Relaxed structures: SrTiO3

In SrTiO3, every Ti atom was replaced by Zr, Nb, Sn or Hf. Each began in the structure of SrTiO3, and the atoms and the lattice relaxed within its symmetry.

SrHfO3 (Pm-3m), unstable to distortion according to a learned potential, relaxed in PBEsol (GPAW):
{"group": "Pm-3m", "cell": {"a": 4.115}, "sites": [["Hf", "1b", 0.5, 0.5, 0.5], ["O", "3c", 0, 0.5, 0.5], ["Sr", "1a", 0, 0, 0]]}
